Crystal record: CdHg4Se2S3 (C2)

CdHg4Se2S3 was modelled from CdHg4Te5 (I-4; itself made from HgTe by substitution) by replacing Te by Se, then replacing 60% of the Se by S in an ordered pattern.

We optimised the atoms and lattice with plane-wave r2SCAN in VASP, keeping the symmetry. We then ran the hybrid HSE06 (VASP) on the result. For comparison we relaxed it with PBEsol (VASP).

Computing times, on virtual CPUs of a shared Intel Xeon server
Method | k-points | One run
r2SCAN (VASP) | 5×5×5 | not given
r2SCAN (GPAW) | 5×5×5 | 5.9 min on 8 CPUs
PBEsol (VASP) | 5×5×5 | not given
r2SCAN+D3(BJ) (VASP) | 5×5×5 | not given
Hartree-Fock (VASP) | 3×3×3 | not given
HSE06 (VASP) | 3×3×3 | not given
One run is the wall time to compute the 10-atom cell from scratch, at fixed geometry with those k-points, plus any analysis of its bands, orbitals and charges, which differs between methods.

Spin-orbit coupling is left out of the properties listed below, though the crystal holds Hg. The formation energy's elemental references include the S8 molecule.

data_CdHg4Se2S3
_symmetry_space_group_name_H-M 'C2'
_symmetry_Int_Tables_number 5
_cell_length_a 13.47
_cell_length_b 6.031
_cell_length_c 9.524
_cell_angle_alpha 90
_cell_angle_beta 134.97
_cell_angle_gamma 90
loop_
_atom_site_label
_atom_site_fract_x
_atom_site_fract_y
_atom_site_fract_z
Cd1 0 0.479 0
S1 0.3977 0.7515 0.0984
S2 0 0.7517 0.5
Se1 0.1994 0.7472 0.2958
Hg1 0.304 0.0105 0.1995
Hg2 0.0923 0.0005 0.3921

Cd has 2 S at 2.55 and 2 Se at 2.66 Å.

Band gap (eV): r2SCAN gives 0.00, HSE06 gives 0.46, PBEsol gives 0.00
Formation energy (eV/atom): r2SCAN gives −0.319, PBEsol gives −0.261
Volume per atom (Å³): r2SCAN gives 27.37, PBEsol gives 26.71

It has no band gap in r2SCAN. In GPAW, r2SCAN gives a formation energy of −0.367 eV/atom.

At 0 K, the machine-learned potential PET-OMAD-S finds no imaginary vibration in a supercell of 80 atoms. Its r2SCAN energy of mixing from CdHg4Se5 and CdHg4S5 in the I-4 structure is +4 meV/atom.